Computed properties of Ge2ZrSnO6 (R3m)

This crystal was derived from Pb2ZrSnO6 (R3m; itself made from Pb2ZrTiO6 by substitution) by replacing Pb by Ge.

Method
We optimised the atoms and lattice with plane-wave PBEsol in VASP, keeping the symmetry. We then ran the hybrid PBE0@PBE (GPAW) on the result. For comparison we relaxed it with the machine-learned potential MACE-MPA-0+D3(BJ).

Computing times, on virtual CPUs of a shared server
Method | k-points | One run
PBEsol (VASP) | 5×5×5 | not given
revTPSS (VASP) | 5×5×5 | not given
PBE0@PBE (GPAW) | 3×3×3 | 4 min on 2 CPUs
MACE-MPA-0+D3(BJ) | n/a | under 1 s on 1 CPU
One run is the wall time to compute the 10-atom cell from scratch, at fixed geometry with those k-points, plus any analysis of its bands, orbitals and charges, which differs between methods.

The PBE0@PBE k-mesh misses a band edge, which was reached by a step of 0.19 eV along the PBEsol bands.

Structure
The crystal is trigonal (R3m). Its primitive cell in fractional coordinates:
a, b, c = 5.902, 5.902, 5.902 Å; α, β, γ = 58.3°, 58.3°, 58.3°
O 0.7522 0.2046 0.7522
O 0.2538 0.7032 0.2538
O 0.7522 0.7522 0.2046
O 0.2538 0.2538 0.7032
O 0.2046 0.7522 0.7522
O 0.7032 0.2538 0.2538
Zr 0.0122 0.0122 0.0122
Sn 0.5097 0.5097 0.5097
Ge 0.8134 0.8134 0.8134
Ge 0.3126 0.3126 0.3126

Properties
Property | Method and value
Band gap (eV) | PBEsol gives 2.20, PBE0@PBE gives 4.38
Formation energy (eV/atom) | PBEsol gives −1.972, MACE-MPA-0+D3(BJ) gives −2.057
Volume per atom (Å³) | PBEsol gives 13.97, MACE-MPA-0+D3(BJ) gives 14.32
Bulk modulus (GPa) | MACE-MPA-0+D3(BJ) gives 108
Harmonic-mean electron mass (m_e) | PBEsol gives 0.735

In PBEsol the gap is indirect; the valence edge is mainly O p and Ge s; the conduction edge is mainly Zr d and Sn s.

Stability
At 0 K, MACE-MPA-0+D3(BJ) finds no imaginary vibration in a supercell of 80 atoms.